Relaxed structures from a DFT study of interstitial B in ZnTe (F-43m)

They can include metastable forms and reference structures, such as a clean host or a free molecule. Learned potentials proposed many of the starting structures, and made any amorphous part.

A periodic cell (BTe27Zn27, charge -2, net moment 1 μB), relaxed in HSE06:
55
Lattice="9.1221 0 -9.1221 0 9.1221 -9.1221 9.1221 9.1221 0" pbc="T T T"
Zn 9.456 9.385 -17.816
Te 13.991 13.843 -16.862
Te 16.796 16.836 -16.663
B 10.247 10.456 -16.258
Zn 11.784 9.366 -15.469
Zn 11.961 14.743 -15.38
Zn 9.083 6.085 -15.161
Zn 15.054 18.077 -15.126
Zn 9.023 11.442 -14.971
Te 13.6 10.635 -13.785
Te 13.496 16.456 -13.759
Te 10.588 7.702 -13.741
Te 16.708 13.624 -13.678
Te 10.431 13.513 -13.631
Te 7.293 10.419 -13.41
Zn 15.268 9.331 -12.199
Zn 12.127 12.145 -12.189
Zn 15.136 15.152 -12.163
Zn 12.125 18.099 -12.221
Zn 9.174 15.245 -12.136
Zn 9.039 8.993 -12.048
Te 10.742 4.747 -10.935
Te 13.758 7.71 -10.711
Te 4.61 10.481 -10.729
Te 10.618 10.566 -10.625
Te 13.655 13.595 -10.602
Te 7.631 13.7 -10.639
Te 7.583 7.398 -10.542
Te 16.853 10.637 -10.537
Te 10.592 16.784 -10.54
Zn 6.146 3.04 -9.068
Zn 3.058 6.103 -9.135
Zn 6.097 9.019 -9.087
Zn 12.156 9.064 -9.1
Zn 9.133 12.146 -9.114
Zn 9.17 5.803 -9.044
Te 10.957 3.179 -7.874
Te 10.642 7.471 -7.62
Te 7.625 10.576 -7.611
Te 13.674 10.582 -7.579
Te 10.628 13.687 -7.589
Te 4.468 7.657 -7.546
Te 7.624 4.42 -7.419
Zn 6.088 6.11 -6.158
Zn 9.146 9.032 -6.098
Zn 6.069 12.135 -6.124
Zn 12.161 12.15 -6.088
Te 4.568 4.587 -4.6
Te 10.648 10.586 -4.586
Te 7.58 7.608 -4.539
Zn 3.127 6.314 -3.24
Zn 0.035 3.021 -3.023
Zn 6.002 3.111 -2.964
Zn 3.557 3.422 -0.552
Zn 6.299 6.326 -0.079

A periodic cell (BTe27Zn27, charge -3), relaxed in HSE06:
55
Lattice="9.1221 0 -9.1221 0 9.1221 -9.1221 9.1221 9.1221 0" pbc="T T T"
Zn 9.362 9.505 -17.766
Te 14.077 13.819 -16.876
Te 16.784 16.843 -16.662
B 10.263 10.571 -16.305
Zn 11.8 9.578 -15.471
Zn 11.835 14.457 -15.541
Zn 9.104 6.115 -15.165
Zn 15.027 18.026 -15.088
Zn 8.993 11.425 -14.993
Te 10.604 7.785 -13.804
Te 13.651 10.678 -13.753
Te 13.451 16.388 -13.777
Te 16.738 13.661 -13.664
Te 10.396 13.483 -13.57
Te 7.291 10.382 -13.394
Zn 15.299 9.35 -12.177
Zn 12.129 12.15 -12.16
Zn 12.153 18.058 -12.21
Zn 15.139 15.206 -12.147
Zn 9.2 15.264 -12.113
Zn 9.029 8.932 -12.029
Te 10.827 4.814 -11.073
Te 13.778 7.71 -10.725
Te 4.577 10.477 -10.673
Te 7.649 13.677 -10.652
Te 10.627 10.529 -10.621
Te 13.642 13.623 -10.588
Te 7.647 7.312 -10.481
Te 16.849 10.702 -10.541
Te 10.565 16.822 -10.513
Zn 3.044 6.142 -9.121
Zn 6.124 8.972 -9.102
Zn 12.143 9.008 -9.091
Zn 9.146 12.124 -9.116
Zn 6.1 3.049 -9.046
Zn 9.279 5.512 -8.956
Te 10.811 3.365 -8.013
Te 10.638 7.408 -7.621
Te 7.646 10.546 -7.608
Te 13.662 10.538 -7.575
Te 10.633 13.682 -7.586
Te 4.438 7.715 -7.529
Te 7.489 4.429 -7.34
Zn 6.019 6.165 -6.134
Zn 9.174 8.993 -6.106
Zn 6.14 12.146 -6.113
Zn 12.16 12.126 -6.089
Te 4.575 4.563 -4.605
Te 10.658 10.556 -4.577
Te 7.585 7.614 -4.526
Zn 3.167 6.39 -3.357
Zn 0.083 3.052 -3.034
Zn 5.984 3.073 -2.941
Zn 3.563 3.494 -0.554
Zn 6.334 6.314 -0.093

A periodic cell (BTe27Zn27, charge +2, net moment 1 μB), relaxed in HSE06:
55
Lattice="9.1221 0 -9.1221 0 9.1221 -9.1221 9.1221 9.1221 0" pbc="T T T"
Te 13.72 13.633 -16.773
Te 10.678 10.627 -16.732
Te 16.734 16.682 -16.737
Te 10.656 7.578 -13.688
Te 13.712 10.587 -13.718
Te 16.774 13.629 -13.729
Te 7.63 10.654 -13.637
Te 10.793 13.778 -13.559
Te 13.593 16.567 -13.596
B 12.464 14.951 -12.455
Zn 6.32 6.073 -12.183
Zn 9.16 9.08 -12.173
Zn 12.161 11.921 -12.159
Te 13.566 13.77 -10.804
Te 10.655 4.543 -10.658
Te 13.686 7.578 -10.661
Te 4.584 10.63 -10.651
Te 16.731 10.626 -10.683
Te 7.624 7.626 -10.611
Te 10.605 10.597 -10.606
Te 7.606 13.665 -10.642
Te 10.628 16.738 -10.628
Zn 9.166 6.075 -9.164
Zn 12.178 9.081 -9.159
Zn 9.106 0.016 -9.108
Zn 2.992 6.13 -9.067
Zn 6.073 9.143 -9.1
Zn 9.108 12.175 -9.106
Zn 6.232 2.923 -9.026
Te 7.611 4.618 -7.599
Te 4.572 7.593 -7.609
Te 10.611 7.628 -7.625
Te 7.6 10.643 -7.601
Te 13.642 10.648 -7.625
Te 10.647 13.663 -7.609
Zn 6.268 0.163 -6.259
Zn 12.179 6.078 -6.312
Zn 9.053 2.94 -6.204
Zn 3.035 3.071 -6.06
Zn 0.037 6.076 -6.085
Zn 6.056 6.104 -6.053
Zn 3.042 9.086 -6.084
Zn 9.102 9.143 -6.071
Zn 6.083 12.151 -6.087
Te 4.569 4.553 -4.568
Te 7.608 7.596 -4.571
Te 10.654 10.629 -4.585
Zn 0.041 3.031 -3.051
Zn 3.049 6.068 -3.05
Zn 2.997 0.058 -2.994
Zn 6.062 3.072 -3.029
Zn 9.063 6.135 -2.984
Zn 6.08 9.089 -3.045
Zn 3.048 3.031 -0.039
Zn 6.08 6.077 -0.035

A periodic cell (BTe27Zn27, charge +3), relaxed in HSE06:
55
Lattice="9.1221 0 -9.1221 0 9.1221 -9.1221 9.1221 9.1221 0" pbc="T T T"
B 9.155 9.15 -18.202
Zn 15.27 15.27 -18.118
Te 10.493 10.512 -16.858
Te 16.931 16.937 -16.842
Te 13.702 13.702 -16.69
Zn 9.154 6.149 -15.167
Zn 6.138 9.176 -15.161
Zn 12.152 9.162 -15.199
Zn 15.232 12.227 -15.146
Zn 12.221 15.235 -15.138
Te 10.658 7.657 -13.66
Te 13.701 10.68 -13.66
Te 10.668 13.708 -13.653
Te 7.652 10.666 -13.647
Te 16.761 13.718 -13.645
Te 13.717 16.765 -13.641
Zn 9.162 3.081 -12.097
Zn 6.103 6.113 -12.133
Zn 12.089 6.118 -12.136
Zn 9.125 9.129 -12.111
Zn 3.076 9.178 -12.101
Zn 15.274 9.261 -12.095
Zn 6.104 12.102 -12.125
Zn 12.217 12.23 -12.13
Zn 9.244 15.281 -12.086
Te 10.682 10.661 -10.657
Te 10.659 4.591 -10.588
Te 7.617 7.617 -10.62
Te 13.718 7.637 -10.608
Te 4.586 10.663 -10.579
Te 7.669 13.684 -10.568
Te 13.715 13.721 -10.596
Te 16.938 10.518 -10.418
Te 10.521 16.939 -10.422
Zn 6.143 3.086 -9.072
Zn 12.155 3.05 -9.106
Zn 3.073 6.149 -9.075
Zn 9.129 6.137 -9.108
Zn 6.127 9.13 -9.109
Zn 12.084 9.248 -8.996
Zn 9.274 12.056 -8.979
Te 7.65 4.595 -7.572
Te 10.687 7.583 -7.572
Te 4.576 7.663 -7.573
Te 7.59 10.669 -7.565
Te 13.747 10.658 -7.582
Te 10.663 13.745 -7.573
Zn 9.278 9.265 -6.189
Zn 12.088 12.084 -6.161
Zn 9.127 3.054 -6.071
Zn 6.104 6.128 -6.144
Te 4.553 4.558 -4.562
Te 7.651 7.659 -4.537
Te 10.663 10.665 -4.497
Zn 6.136 6.069 -3.029

A periodic cell (BTe27Zn27, charge +3), relaxed in DD-RSH-CAM:
55
Lattice="9.1221 0 -9.1221 0 9.1221 -9.1221 9.1221 9.1221 0" pbc="T T T"
Te 13.732 13.614 -16.787
Te 10.689 10.648 -16.705
Te 16.695 16.66 -16.697
Te 10.658 7.559 -13.692
Te 13.716 10.572 -13.721
Te 16.788 13.612 -13.74
Te 7.637 10.656 -13.6
Te 13.548 16.501 -13.55
Te 10.858 13.824 -13.527
B 12.607 14.78 -12.611
Zn 6.408 6.083 -12.18
Zn 9.179 9.052 -12.171
Zn 12.146 11.841 -12.146
Te 13.526 13.821 -10.87
Te 10.663 4.528 -10.665
Te 13.69 7.559 -10.662
Te 4.598 10.617 -10.658
Te 16.7 10.651 -10.695
Te 7.631 13.658 -10.659
Te 7.635 7.645 -10.583
Te 10.581 10.583 -10.579
Te 10.556 16.817 -10.551
Zn 9.191 6.068 -9.188
Zn 12.179 9.055 -9.176
Zn 2.945 6.193 -9.056
Zn 6.075 9.15 -9.087
Zn 9.097 12.172 -9.091
Zn 9.03 0.074 -9.036
Zn 6.292 2.873 -8.933
Te 7.611 4.66 -7.598
Te 4.582 7.589 -7.615
Te 10.586 7.646 -7.637
Te 7.597 10.645 -7.592
Te 13.61 10.651 -7.631
Te 10.666 13.656 -7.629
Zn 12.179 6.088 -6.404
Zn 6.321 0.26 -6.309
Zn 8.954 2.881 -6.272
Zn 0.054 6.057 -6.092
Zn 3.041 9.064 -6.078
Zn 9.094 9.149 -6.07
Zn 6.078 12.141 -6.08
Zn 3.033 3.084 -6.049
Zn 6.037 6.109 -6.031
Te 4.567 4.551 -4.564
Te 7.619 7.589 -4.579
Te 10.666 10.616 -4.595
Zn 0.056 3.022 -3.059
Zn 3.048 6.058 -3.05
Zn 6.051 3.087 -3.024
Zn 6.076 9.065 -3.044
Zn 2.935 0.083 -2.927
Zn 9.06 6.193 -2.937
Zn 3.054 3.022 -0.054
Zn 6.088 6.059 -0.052

A periodic cell (BTe27Zn27, charge +2, net moment 1 μB), relaxed in DD-RSH-CAM:
55
Lattice="9.1221 0 -9.1221 0 9.1221 -9.1221 9.1221 9.1221 0" pbc="T T T"
Te 10.68 10.648 -16.71
Te 13.709 13.652 -16.745
Te 16.722 16.692 -16.724
Zn 9.143 6.084 -15.183
Te 10.646 7.589 -13.678
Te 13.706 10.612 -13.709
Te 16.747 13.648 -13.714
Te 7.616 10.648 -13.645
Te 10.76 13.781 -13.563
Te 13.576 16.594 -13.575
Zn 6.254 6.074 -12.168
Zn 9.145 9.098 -12.162
Zn 12.161 11.988 -12.165
B 12.177 15.265 -12.149
Te 13.561 13.783 -10.771
Te 10.747 16.595 -10.757
Te 16.712 10.645 -10.68
Te 10.646 4.556 -10.647
Te 7.619 7.62 -10.619
Te 13.676 7.588 -10.65
Te 10.618 10.613 -10.617
Te 4.588 10.651 -10.614
Te 7.579 13.651 -10.614
Zn 6.146 2.995 -9.059
Zn 9.151 6.088 -9.147
Zn 15.182 6.085 -9.142
Zn 6.095 9.131 -9.109
Zn 12.166 9.097 -9.144
Zn 9.116 12.154 -9.115
Zn 9.038 0.098 -9.035
Zn 3.037 6.075 -8.96
Te 7.606 4.607 -7.6
Te 4.582 7.619 -7.588
Te 10.623 7.62 -7.618
Te 7.602 10.641 -7.601
Te 13.647 10.646 -7.615
Te 10.614 13.651 -7.581
Zn 6.168 0.099 -6.165
Zn 12.165 6.074 -6.243
Zn 9.076 3.007 -6.127
Zn 3.039 3.062 -6.059
Zn 6.056 6.086 -6.056
Zn 3.04 9.096 -6.059
Zn 9.112 9.13 -6.093
Zn 6.086 12.153 -6.088
Te 4.557 4.557 -4.557
Te 7.584 7.621 -4.585
Te 10.615 10.652 -4.59
Zn 3.042 0.163 -3.042
Zn 0.024 3.061 -3.043
Zn 6.059 3.06 -3.036
Zn 3.041 6.077 -3.041
Zn 8.955 6.072 -3.041
Zn 6.059 9.098 -3.039
Zn 3.043 3.062 -0.022

A periodic cell (BTe27Zn27, charge +1), relaxed in DD-RSH-CAM:
55
Lattice="9.1221 0 -9.1221 0 9.1221 -9.1221 9.1221 9.1221 0" pbc="T T T"
Te 10.517 10.334 -16.847
Te 13.645 13.684 -16.788
Te 17.045 16.705 -16.733
Zn 9.116 12.043 -15.251
Zn 6.229 9.088 -15.213
Zn 12.171 15.193 -15.195
Te 13.489 10.675 -13.879
Te 16.67 13.851 -13.862
Te 10.577 13.685 -13.721
Te 13.661 16.775 -13.704
Te 10.749 7.529 -13.56
Te 7.668 10.583 -13.624
Zn 15.007 9.156 -12.357
Zn 6.064 6.147 -12.184
Zn 12.11 12.182 -12.195
Zn 9.189 9.072 -12.102
Zn 6.145 12.108 -12.098
Zn 3.027 9.088 -12.015
Zn 9.16 15.212 -12.039
Te 16.02 11.431 -11.338
Te 13.504 13.854 -10.699
Te 10.653 4.528 -10.612
Te 7.62 7.567 -10.625
Te 13.798 7.629 -10.586
Te 4.618 10.583 -10.577
Te 10.698 10.619 -10.615
Te 7.668 13.617 -10.576
Te 10.632 16.704 -10.32
Zn 17.294 9.816 -10.071
Zn 5.871 3.284 -9.069
Zn 9.145 6.08 -9.099
Zn 6.141 9.072 -9.057
Zn 12.205 9.113 -9.089
Zn 2.993 12.042 -9.126
Zn 9.188 12.108 -9.058
Zn 6.205 15.211 -9.081
Zn 3.07 6.045 -8.898
B 0.218 8.76 -8.904
Te 7.631 4.531 -7.591
Te 10.657 7.603 -7.587
Te 13.794 10.588 -7.595
Te 4.682 7.529 -7.495
Te 7.629 10.619 -7.55
Te 10.761 13.509 -7.484
Zn 0.226 6.044 -6.051
Zn 2.987 8.983 -6.134
Zn 6.052 12.181 -6.136
Zn 3.169 2.89 -5.951
Zn 6.199 6.031 -5.953
Zn 9.153 9.113 -6.041
Te 4.638 4.5 -4.484
Te 7.655 7.631 -4.447
Te 10.645 10.588 -4.45
Zn 0.048 3.279 -3.245
Zn 3.169 6.03 -2.922

A periodic cell (BTe27Zn27, net moment 1 μB), relaxed in DD-RSH-CAM:
55
Lattice="9.1221 0 -9.1221 0 9.1221 -9.1221 9.1221 9.1221 0" pbc="T T T"
Te 10.723 10.491 -16.855
Te 13.557 13.561 -16.679
Te 16.233 16.471 -16.372
Zn 9.102 12.063 -15.252
Zn 15.28 12.258 -15.117
Te 16.879 13.83 -13.83
Te 10.573 7.584 -13.737
Te 7.557 10.616 -13.703
Te 13.71 10.683 -13.684
Te 10.559 13.648 -13.668
Te 13.535 16.669 -13.579
Zn 15.284 15.138 -12.272
Zn 9.084 9.095 -12.186
Zn 15.131 9.102 -12.16
Zn 12.123 12.14 -12.174
Zn 18.152 12.247 -12.237
Zn 9.188 15.302 -12.037
Te 10.609 4.549 -10.679
Te 7.563 7.578 -10.66
Te 13.584 7.587 -10.664
Te 10.582 10.631 -10.666
Te 4.68 10.698 -10.653
Te 16.645 10.669 -10.681
Te 13.75 13.623 -10.744
Te 7.611 13.777 -10.578
Te 10.897 16.821 -10.541
Zn 9.109 6.086 -9.152
Zn 3.229 5.958 -9.122
Zn 14.983 5.998 -9.116
Zn 6.114 9.119 -9.095
Zn 12.092 9.126 -9.125
Zn 9.109 12.174 -9.117
Zn 15.152 12.158 -9.104
Zn 17.345 8.96 -8.916
B 1.132 8.43 -8.546
Te 10.655 13.71 -7.662
Te 7.624 4.517 -7.622
Te 4.628 7.573 -7.564
Te 10.598 7.59 -7.595
Te 7.592 10.669 -7.579
Te 13.578 10.676 -7.603
Zn 0.657 7.009 -7.083
Zn 2.995 3.123 -6.058
Zn 6.177 6.082 -6.051
Zn 12.092 6.054 -6.075
Zn 9.12 9.155 -6.074
Zn 3.112 9.091 -5.989
Zn 14.927 9.19 -5.934
Te 4.588 4.584 -4.568
Te 10.615 10.692 -4.553
Te 7.648 7.625 -4.495
Zn 2.98 6.072 -3.11
Zn 3.091 0.17 -3.046
Zn 6.17 3.136 -3.047
Zn 3.028 3.021 -0.107

A periodic cell (BTe27Zn27, charge -1), relaxed in DD-RSH-CAM:
55
Lattice="9.1221 0 -9.1221 0 9.1221 -9.1221 9.1221 9.1221 0" pbc="T T T"
Te 10.808 10.326 -16.897
Te 13.562 13.527 -16.705
Te 16.141 16.424 -16.348
Zn 9.191 11.94 -15.387
Zn 12.364 9.191 -15.056
Zn 15.32 12.286 -15.117
Te 10.64 7.617 -13.79
Te 7.598 10.614 -13.737
Te 10.571 13.567 -13.733
Te 16.847 13.838 -13.719
Te 13.762 10.788 -13.586
Te 13.569 16.64 -13.594
Zn 9.12 9.079 -12.215
Zn 18.113 12.183 -12.194
Zn 9.205 15.263 -12.151
Zn 15.164 9.121 -12.143
Zn 12.212 12.292 -12.056
Zn 15.161 15.017 -12.137
Te 10.887 16.815 -10.8
Te 10.617 4.51 -10.678
Te 7.589 7.555 -10.702
Te 13.578 7.572 -10.693
Te 10.617 10.63 -10.702
Te 4.712 10.7 -10.687
Te 16.634 10.652 -10.597
Te 7.641 13.784 -10.612
Te 13.533 13.865 -10.464
Zn 14.98 5.968 -9.153
Zn 9.105 6.061 -9.157
Zn 6.186 9.137 -9.153
Zn 9.15 12.173 -9.159
Zn 15.066 12.226 -9.201
Zn 12.096 9.121 -9.131
Zn 17.409 8.762 -8.999
B 1.117 8.285 -8.69
Zn 2.688 6.657 -8.567
Te 7.644 4.452 -7.645
Te 10.608 7.568 -7.606
Te 7.622 10.692 -7.6
Te 13.595 10.665 -7.62
Te 10.576 13.663 -7.575
Te 4.795 7.669 -7.472
Zn 0.513 7.008 -7.065
Zn 3 3.092 -6.086
Zn 6.225 5.996 -6.052
Zn 12.107 6.029 -6.077
Zn 9.126 9.142 -6.096
Zn 14.934 9.201 -5.931
Te 4.583 4.558 -4.58
Te 10.604 10.694 -4.571
Te 7.628 7.622 -4.525
Zn 3.151 0.2 -3.128
Zn 6.208 3.133 -3.078
Zn 2.959 6.05 -3.127
Zn 3.023 2.955 -0.098

A periodic cell (BTe27Zn27, charge -2, net moment 1 μB), relaxed in DD-RSH-CAM:
55
Lattice="9.1221 0 -9.1221 0 9.1221 -9.1221 9.1221 9.1221 0" pbc="T T T"
Zn 9.472 9.392 -17.829
Te 14.019 13.866 -16.869
Te 16.81 16.855 -16.658
B 10.242 10.476 -16.256
Zn 11.792 9.373 -15.486
Zn 11.947 14.705 -15.392
Zn 9.08 6.081 -15.161
Zn 15.038 18.06 -15.126
Zn 9.009 11.461 -14.961
Te 10.582 7.715 -13.753
Te 13.594 10.631 -13.797
Te 13.468 16.419 -13.779
Te 16.705 13.622 -13.674
Te 10.408 13.515 -13.606
Te 7.28 10.399 -13.402
Zn 15.269 9.344 -12.2
Zn 12.127 12.141 -12.19
Zn 15.132 15.155 -12.166
Zn 12.129 18.091 -12.234
Zn 9.165 15.26 -12.123
Zn 9.034 8.978 -12.037
Te 10.748 4.767 -10.961
Te 13.762 7.719 -10.713
Te 4.585 10.467 -10.708
Te 10.615 10.568 -10.628
Te 13.658 13.593 -10.6
Te 7.629 13.691 -10.639
Te 7.593 7.366 -10.52
Te 16.866 10.629 -10.528
Te 10.599 16.795 -10.537
Zn 6.152 3.037 -9.064
Zn 3.06 6.101 -9.135
Zn 6.103 9.014 -9.089
Zn 12.154 9.064 -9.1
Zn 9.135 12.145 -9.114
Zn 9.182 5.764 -9.028
Te 10.973 3.175 -7.89
Te 10.643 7.47 -7.619
Te 7.625 10.579 -7.611
Te 13.678 10.584 -7.579
Te 10.63 13.69 -7.589
Te 4.466 7.664 -7.547
Te 7.611 4.413 -7.388
Zn 6.079 6.117 -6.15
Zn 9.148 9.032 -6.098
Zn 6.065 12.136 -6.129
Zn 12.16 12.148 -6.09
Te 4.566 4.58 -4.596
Te 10.648 10.59 -4.584
Te 7.576 7.617 -4.534
Zn 3.139 6.335 -3.259
Zn 0.038 3.021 -3.019
Zn 5.994 3.103 -2.957
Zn 3.579 3.458 -0.57
Zn 6.322 6.348 -0.092

A periodic cell (BTe27Zn27, charge -3), relaxed in DD-RSH-CAM:
55
Lattice="9.1221 0 -9.1221 0 9.1221 -9.1221 9.1221 9.1221 0" pbc="T T T"
Zn 9.374 9.503 -17.775
Te 14.096 13.832 -16.877
Te 16.79 16.854 -16.657
B 10.262 10.585 -16.307
Zn 11.813 9.589 -15.484
Zn 11.835 14.44 -15.541
Zn 9.105 6.11 -15.164
Zn 15.005 18.004 -15.087
Zn 8.98 11.436 -14.987
Te 10.599 7.802 -13.82
Te 13.649 10.682 -13.759
Te 13.415 16.346 -13.795
Te 16.74 13.659 -13.657
Te 10.376 13.479 -13.558
Te 7.28 10.35 -13.383
Zn 15.304 9.368 -12.175
Zn 12.127 12.148 -12.158
Zn 15.133 15.206 -12.152
Zn 12.154 18.049 -12.222
Zn 9.199 15.277 -12.108
Zn 9.03 8.911 -12.012
Te 10.835 4.846 -11.101
Te 13.788 7.717 -10.729
Te 4.556 10.462 -10.656
Te 7.65 13.67 -10.658
Te 10.624 10.53 -10.62
Te 13.64 13.629 -10.58
Te 7.652 7.277 -10.457
Te 16.861 10.704 -10.529
Te 10.562 16.837 -10.504
Zn 3.039 6.146 -9.117
Zn 6.132 8.967 -9.105
Zn 12.141 9.001 -9.091
Zn 9.147 12.125 -9.116
Zn 6.104 3.049 -9.038
Zn 9.273 5.485 -8.961
Te 10.812 3.357 -8.039
Te 10.632 7.401 -7.625
Te 7.649 10.547 -7.61
Te 13.663 10.536 -7.577
Te 10.634 13.681 -7.586
Te 4.434 7.727 -7.528
Te 7.481 4.428 -7.309
Zn 6.008 6.178 -6.123
Zn 9.177 8.991 -6.107
Zn 6.142 12.145 -6.115
Zn 12.162 12.126 -6.09
Te 4.576 4.553 -4.597
Te 10.66 10.561 -4.577
Te 7.58 7.622 -4.517
Zn 3.188 6.418 -3.384
Zn 0.094 3.055 -3.023
Zn 5.984 3.061 -2.936
Zn 3.58 3.527 -0.576
Zn 6.351 6.327 -0.107

A periodic cell (BTe27Zn27, charge +2, net moment 1 μB), relaxed in DD-RSH-CAM:
55
Lattice="9.1221 0 -9.1221 0 9.1221 -9.1221 9.1221 9.1221 0" pbc="T T T"
Te 13.721 13.63 -16.774
Te 10.678 10.634 -16.726
Te 16.728 16.68 -16.731
Te 10.656 7.578 -13.688
Te 13.715 10.587 -13.721
Te 16.775 13.627 -13.731
Te 7.63 10.657 -13.635
Te 10.799 13.776 -13.564
Te 13.601 16.563 -13.603
B 12.464 14.953 -12.454
Zn 6.324 6.074 -12.18
Zn 9.159 9.08 -12.173
Zn 12.16 11.917 -12.158
Te 13.573 13.767 -10.809
Te 10.655 4.542 -10.658
Te 13.686 7.578 -10.662
Te 4.586 10.628 -10.655
Te 16.724 10.632 -10.684
Te 7.623 7.633 -10.604
Te 10.599 10.598 -10.599
Te 7.608 13.663 -10.645
Te 10.628 16.74 -10.626
Zn 9.166 6.075 -9.164
Zn 12.178 9.08 -9.159
Zn 9.101 0.02 -9.104
Zn 2.996 6.126 -9.071
Zn 6.071 9.145 -9.098
Zn 9.106 12.176 -9.104
Zn 6.213 2.942 -9.039
Te 7.611 4.62 -7.599
Te 4.574 7.591 -7.611
Te 10.604 7.635 -7.625
Te 7.601 10.644 -7.601
Te 13.64 10.65 -7.625
Te 10.651 13.662 -7.611
Zn 12.176 6.078 -6.316
Zn 6.248 0.15 -6.239
Zn 9.066 2.958 -6.187
Zn 3.037 3.07 -6.061
Zn 0.038 6.074 -6.087
Zn 6.056 6.102 -6.053
Zn 3.043 9.084 -6.086
Zn 9.1 9.145 -6.069
Zn 6.083 12.15 -6.088
Te 4.57 4.553 -4.568
Te 7.61 7.594 -4.573
Te 10.658 10.627 -4.587
Zn 0.042 3.028 -3.053
Zn 3.049 6.066 -3.051
Zn 3.002 0.052 -2.999
Zn 6.062 3.071 -3.03
Zn 9.067 6.132 -2.987
Zn 6.081 9.087 -3.047
Zn 3.049 3.028 -0.04
Zn 6.082 6.075 -0.036

A periodic cell (BTe27Zn27, charge +3), relaxed in DD-RSH-CAM:
55
Lattice="9.1221 0 -9.1221 0 9.1221 -9.1221 9.1221 9.1221 0" pbc="T T T"
B 9.155 9.151 -18.202
Zn 12.149 12.166 -18.219
Zn 15.275 15.274 -18.108
Te 10.483 10.503 -16.868
Te 16.942 16.949 -16.851
Te 13.7 13.701 -16.695
Zn 9.147 6.154 -15.171
Zn 6.144 9.168 -15.165
Zn 12.146 9.171 -15.205
Zn 9.137 12.17 -15.199
Zn 15.229 12.227 -15.144
Zn 12.223 15.231 -15.136
Te 10.659 7.66 -13.665
Te 7.656 10.666 -13.651
Te 13.7 10.676 -13.661
Te 10.663 13.708 -13.654
Te 16.764 13.718 -13.645
Te 13.717 16.769 -13.641
Zn 9.154 3.076 -12.091
Zn 6.101 6.11 -12.135
Zn 12.085 6.118 -12.136
Zn 9.124 9.127 -12.113
Zn 3.072 9.169 -12.095
Zn 15.279 9.27 -12.09
Zn 6.104 12.097 -12.124
Zn 12.219 12.231 -12.133
Zn 9.254 15.286 -12.081
Te 10.684 10.662 -10.663
Te 10.659 4.587 -10.585
Te 7.614 7.615 -10.622
Te 13.716 7.644 -10.603
Te 4.581 10.663 -10.575
Te 7.674 13.683 -10.564
Te 13.715 13.721 -10.592
Te 16.949 10.511 -10.407
Te 10.513 16.951 -10.41
Zn 6.149 3.081 -9.08
Zn 9.128 6.135 -9.109
Zn 3.069 6.154 -9.083
Zn 6.126 9.127 -9.109
Zn 12.087 9.244 -8.999
Zn 9.273 12.056 -8.981
Te 7.653 4.591 -7.572
Te 10.689 7.578 -7.571
Te 4.57 7.667 -7.572
Te 7.584 10.67 -7.564
Te 13.753 10.657 -7.584
Te 10.662 13.752 -7.574
Zn 9.275 9.261 -6.187
Zn 12.088 12.084 -6.161
Zn 6.105 6.129 -6.149
Te 4.551 4.556 -4.566
Te 7.657 7.664 -4.539
Te 10.661 10.664 -4.49
Zn 6.136 6.072 -3.027

A periodic cell (BTe27Zn27, charge +1), relaxed in HSE06:
55
Lattice="9.1221 0 -9.1221 0 9.1221 -9.1221 9.1221 9.1221 0" pbc="T T T"
Zn 15.01 15.024 -18.226
Zn 17.346 17.314 -17.566
Te 10.548 10.545 -17.02
Te 13.524 13.515 -16.685
Te 16.045 16.085 -15.993
Te 10.644 7.619 -13.711
Te 7.634 10.649 -13.709
Te 13.653 10.584 -13.682
Te 10.587 13.648 -13.678
Te 16.688 13.523 -13.533
Te 13.541 16.665 -13.538
Zn 9.145 9.146 -12.164
Zn 12.171 12.174 -12.176
Zn 6.073 6.061 -12.107
Te 10.732 4.657 -10.703
Te 7.618 7.616 -10.671
Te 4.67 10.734 -10.708
Te 10.653 17.016 -10.684
Te 13.77 7.641 -10.618
Te 17.021 10.623 -10.649
Te 10.659 10.654 -10.641
Te 13.665 13.661 -10.6
Te 7.652 13.785 -10.61
Zn 9.185 6.144 -9.173
Zn 6.135 9.189 -9.172
Zn 6.207 3.04 -9.141
Zn 3.031 6.215 -9.148
Zn 12.196 9.154 -9.132
Zn 9.152 12.202 -9.134
Te 7.66 4.614 -7.658
Te 4.611 7.662 -7.656
Te 10.689 7.622 -7.619
Te 13.767 10.649 -7.641
Te 7.628 10.688 -7.624
Te 10.638 13.781 -7.641
Zn 9.106 3.012 -6.192
Zn 3.147 3.164 -6.204
Zn 2.999 9.117 -6.19
Zn 6.139 6.149 -6.136
Zn 12.111 6.056 -6.065
Zn 9.185 9.19 -6.138
Zn 6.063 12.121 -6.063
Zn 0.034 5.902 -5.867
Zn 5.873 0.069 -5.849
Te 10.743 10.74 -4.7
Te 4.638 4.631 -4.616
Te 7.659 7.665 -4.623
Zn 3.085 0.197 -3.087
Zn 0.194 3.068 -3.072
Zn 6.189 3.162 -3.089
Zn 3.149 6.182 -3.093
Zn 9.142 6.198 -3.046
Zn 6.19 9.152 -3.037
B 0.266 0.223 -0.37
Zn 3.015 3.012 -0.126
